Relaxed structures: Cd2SeTe

Films of Cd2SeTe with (11-20) faces were cut to different thicknesses. Each has the bulk's composition, and bare surfaces. The in-plane lattice was held at the bulk's, and all atoms relaxed.

The (11-20) surface of Cd2SeTe (P3m1), 4.4 Å film, relaxed in LDA (GPAW):
8
Lattice="7.1692 0 0 0 7.5788 0 0 0 15.199" pbc="T T F"
Te 2.568 3.849 6.133
Se 6.135 6.261 6.428
Cd 0.098 4.111 7.217
Cd 3.758 5.99 7.304
Cd 3.758 2.201 7.895
Cd 0.098 0.321 7.982
Se 6.135 2.471 8.771
Te 2.568 0.059 9.066

The (11-20) surface of Cd2SeTe (P3m1), 6.6 Å film, relaxed in LDA (GPAW):
12
Lattice="7.1692 0 0 0 7.5788 0 0 0 17.398" pbc="T T F"
Te 2.648 3.581 6.238
Se 6.234 6.434 6.456
Cd 0.143 4.208 7.03
Cd 3.809 5.898 6.956
Te 2.568 0.033 8.699
Se 6.175 2.552 8.699
Cd 3.522 2.667 8.699
Cd 6.917 7.557 8.699
Cd 0.143 4.208 10.368
Cd 3.809 5.898 10.442
Se 6.234 6.434 10.942
Te 2.648 3.581 11.16

The (11-20) surface of Cd2SeTe (P3m1), 8.8 Å film, relaxed in LDA (GPAW):
16
Lattice="7.1692 0 0 0 7.5788 0 0 0 19.597" pbc="T T F"
Te 2.65 3.65 6.126
Se 6.246 6.376 6.516
Cd 0.206 4.186 7.14
Cd 3.83 5.869 7.088
Cd 3.579 2.613 8.484
Cd 6.978 0.005 8.666
Se 6.196 2.534 8.737
Te 2.606 0.031 8.789
Te 2.606 3.82 10.808
Cd 6.978 3.794 10.931
Se 6.196 6.324 10.86
Cd 3.579 6.402 11.113
Cd 0.206 0.396 12.457
Cd 3.83 2.08 12.509
Se 6.246 2.587 13.081
Te 2.65 7.439 13.471
